Mg3I5Cl (P31m)

This crystal was derived from MgI2 (P-3m1) by replacing 16.7% of the I by Cl in an ordered pattern.

We optimised the atoms and lattice with plane-wave r2SCAN+D3(BJ) in VASP, keeping the symmetry. We then ran LDA (Quantum ESPRESSO) on the result. For comparison we relaxed it with rev-vdW-DF2 (VASP) and the machine-learned potential PET-OMAD-S+D3(BJ).

Computing times, on virtual CPUs of a shared Intel Xeon server
Method | k-points | One run
r2SCAN+D3(BJ) (VASP) | 4×4×4 | not given
r2SCAN+D3(BJ) (GPAW) | 4×4×4 | 9.3 min on 6 CPUs
rev-vdW-DF2 (VASP) | 4×4×4 | not given
LDA (Quantum ESPRESSO) | 4×4×4 | not given
r2SCAN (VASP) | 4×4×4 | not given
PET-OMAD-S+D3(BJ) | n/a | under 1 s on 1 CPU
One run is the wall time to compute the 9-atom cell from scratch, at fixed geometry with those k-points, plus any analysis of its bands, orbitals and charges, which differs between methods.

Spin-orbit coupling is left out of the properties listed below, though the crystal holds I.

The crystal is trigonal, P31m (No. 157), with a = 7.041 Å, c = 6.869 Å. Its sites are Mg 3c (0, 0.6811, 0.009); Cl 1a (0, 0, 0.189); I 2b (1/3, 2/3, 0.251), 3c (0, 0.3363, 0.761). Mg has 1 Cl at 2.56 and 5 I at 2.87 to 2.96 Å.

Property | r2SCAN+D3(BJ) | rev-vdW-DF2 | PET-OMAD-S+D3(BJ) | LDA
Band gap (eV) | 4.29 | 3.54 | n/a | 3.41
Volume per atom (Å³) | 32.77 | 32.66 | 29.73 | n/a
Bulk modulus (GPa) | 17 | 17 | 21 | n/a
Harmonic-mean electron mass (m_e) | 0.564 | 0.262 | n/a | n/a
Shear modulus (GPa) | 10 | 10 | 13 | n/a

In r2SCAN+D3(BJ) the gap is indirect; the valence edge is mainly I p.

At 0 K, rev-vdW-DF2 finds no imaginary vibration at the zone centre. Its r2SCAN+D3(BJ) energy of mixing from MgI2 and MgCl2 in the P-3m1 structure is +21 meV/atom.